Relaxed structures: Ca2SnTe3

Films of Ca2SnTe3 were cut with (10-10) or (11-20) faces. Each has the bulk's composition, and bare surfaces. Indices refer to the conventional cell of the ordered crystal (P-3m1). On the cubic axes of the simpler crystal in which Ca and Sn aren't told apart, (10-10) is of the type {211} and (11-20) is of the type {110}. The in-plane lattice was held at the bulk's, and all atoms relaxed.

Ca2SnTe3 (P-3m1), relaxed in HSE06:
{"group": "P-3m1", "cell": {"a": 4.513, "c": 11.117}, "sites": [["Ca", "2d", "1/3", "2/3", 0.3347], ["Sn", "1a", 0, 0, 0], ["Te", "1b", 0, 0, 0.5], ["Te", "2d", "1/3", "2/3", 0.8323]]}

The (10-10) surface of Ca2SnTe3 (P-3m1), 11.6 Å film, relaxed in HSE06:
18
Lattice="4.5127 0 0 0 11.1174 0 0 0 23.2827" pbc="T T F"
Te 0 9.101 6.36
Ca 0 3.724 7.021
Sn 2.256 10.654 7.456
Te 2.256 5.518 7.635
Ca 0 7.426 8.943
Te 0 1.862 9.22
Te 2.256 9.318 10.167
Ca 2.256 3.691 10.423
Sn 0 0 11.641
Te 0 5.559 11.641
Ca 2.256 7.426 12.86
Te 2.256 1.799 13.115
Te 0 9.255 14.063
Ca 0 3.691 14.34
Te 2.256 5.599 15.648
Sn 2.256 0.463 15.827
Ca 0 7.393 16.261
Te 0 2.016 16.923

The (10-10) surface of Ca2SnTe3 (P-3m1), 11.6 Å film, relaxed in PBEsol:
18
Lattice="4.4513 0 0 0 10.9975 0 0 0 23.2827" pbc="T T F"
Te 0 8.997 6.429
Ca 0 3.686 7.049
Sn 2.226 10.563 7.546
Te 2.226 5.478 7.689
Ca 0 7.347 8.989
Te 0 1.824 9.221
Te 2.226 9.202 10.227
Ca 2.226 3.662 10.424
Sn 0 0 11.641
Te 0 5.499 11.641
Ca 2.226 7.336 12.859
Te 2.226 1.796 13.056
Te 0 9.173 14.062
Ca 0 3.651 14.294
Te 2.226 5.52 15.594
Sn 2.226 0.435 15.737
Ca 0 7.311 16.234
Te 0 2.001 16.854

The (10-10) surface of Ca2SnTe3 (P-3m1), 11.6 Å film, relaxed in r2SCAN:
18
Lattice="4.515 0 0 0 11.1335 0 0 0 23.2827" pbc="T T F"
Te 0 9.1 6.34
Ca 0 3.708 7.008
Sn 2.257 10.66 7.438
Te 2.257 5.506 7.637
Ca 0 7.424 8.929
Te 0 1.877 9.232
Te 2.257 9.322 10.156
Ca 2.257 3.699 10.431
Sn 0 0 11.641
Te 0 5.567 11.641
Ca 2.257 7.434 12.851
Te 2.257 1.811 13.127
Te 0 9.257 14.051
Ca 0 3.71 14.353
Te 2.257 5.627 15.646
Sn 2.257 0.474 15.845
Ca 0 7.426 16.274
Te 0 2.033 16.943

The (11-20) surface of Ca2SnTe3 (P-3m1), 13.4 Å film, relaxed in HSE06:
36
Lattice="11.1174 0 0 0 7.8162 0 0 0 24.1314" pbc="T T F"
Te 1.906 1.175 6.312
Te 5.559 3.908 6.309
Te 9.212 6.642 6.312
Sn 0 3.908 6.633
Ca 7.394 1.4 6.656
Ca 3.724 6.417 6.656
Sn 0 0 8.257
Ca 3.699 2.577 8.485
Ca 7.418 5.239 8.485
Te 9.339 2.681 8.631
Te 1.778 5.136 8.631
Te 5.559 0 8.704
Te 5.559 3.908 10.849
Te 1.901 1.318 10.939
Te 9.216 6.498 10.939
Ca 7.383 1.289 11.034
Ca 3.735 6.527 11.034
Sn 0 3.908 11.222
Sn 0 0 12.91
Ca 3.735 2.619 13.098
Ca 7.383 5.198 13.098
Te 9.216 2.59 13.193
Te 1.901 5.226 13.193
Te 5.559 0 13.283
Te 5.559 3.908 15.427
Te 1.778 1.228 15.5
Te 9.339 6.589 15.5
Ca 7.418 1.331 15.646
Ca 3.699 6.485 15.646
Sn 0 3.908 15.875
Sn 0 0 17.499
Ca 3.724 2.508 17.475
Ca 7.394 5.308 17.475
Te 5.559 0 17.822
Te 9.212 2.733 17.82
Te 1.906 5.083 17.82

The (11-20) surface of Ca2SnTe3 (P-3m1), 13.4 Å film, relaxed in PBEsol:
36
Lattice="10.9975 0 0 0 7.7099 0 0 0 24.1314" pbc="T T F"
Te 1.885 1.185 6.414
Te 5.499 3.855 6.393
Te 9.112 6.525 6.414
Ca 7.321 1.37 6.732
Sn 0 3.855 6.727
Ca 3.676 6.34 6.732
Sn 0 0 8.388
Ca 3.671 2.551 8.554
Ca 7.326 5.159 8.554
Te 9.224 2.623 8.738
Te 1.773 5.087 8.738
Te 5.499 0 8.757
Te 1.879 1.3 10.927
Te 5.499 3.855 10.875
Te 9.118 6.41 10.927
Ca 7.3 1.273 11.048
Ca 3.697 6.437 11.048
Sn 0 3.855 11.2
Sn 0 0 12.931
Ca 3.697 2.582 13.083
Ca 7.3 5.128 13.083
Te 9.118 2.555 13.205
Te 1.879 5.155 13.205
Te 5.499 0 13.257
Te 1.773 1.232 15.393
Te 5.499 3.855 15.374
Te 9.224 6.478 15.393
Ca 7.326 1.304 15.577
Ca 3.671 6.406 15.577
Sn 0 3.855 15.744
Sn 0 0 17.405
Ca 3.676 2.485 17.399
Ca 7.321 5.225 17.399
Te 5.499 0 17.738
Te 9.112 2.67 17.717
Te 1.885 5.04 17.717

The (11-20) surface of Ca2SnTe3 (P-3m1), 13.4 Å film, relaxed in r2SCAN:
36
Lattice="11.1335 0 0 0 7.8202 0 0 0 24.1314" pbc="T T F"
Te 1.918 1.176 6.314
Te 5.567 3.91 6.315
Te 9.216 6.645 6.314
Ca 7.403 1.4 6.646
Sn 0 3.91 6.629
Ca 3.731 6.42 6.646
Sn 0 0 8.253
Ca 3.708 2.578 8.493
Ca 7.425 5.242 8.493
Te 9.344 2.679 8.629
Te 1.79 5.141 8.629
Te 5.567 0 8.694
Te 1.913 1.32 10.943
Te 5.567 3.91 10.857
Te 9.22 6.5 10.943
Ca 7.39 1.29 11.024
Ca 3.743 6.53 11.024
Sn 0 3.91 11.222
Sn 0 0 12.91
Ca 3.743 2.62 13.107
Ca 7.39 5.2 13.107
Te 9.22 2.59 13.188
Te 1.913 5.23 13.188
Te 5.567 0 13.275
Te 5.567 3.91 15.437
Te 1.79 1.231 15.502
Te 9.344 6.59 15.502
Ca 7.425 1.332 15.639
Ca 3.708 6.489 15.639
Sn 0 3.91 15.878
Sn 0 0 17.502
Ca 3.731 2.51 17.485
Ca 7.403 5.311 17.485
Te 5.567 0 17.816
Te 9.216 2.735 17.817
Te 1.918 5.086 17.817
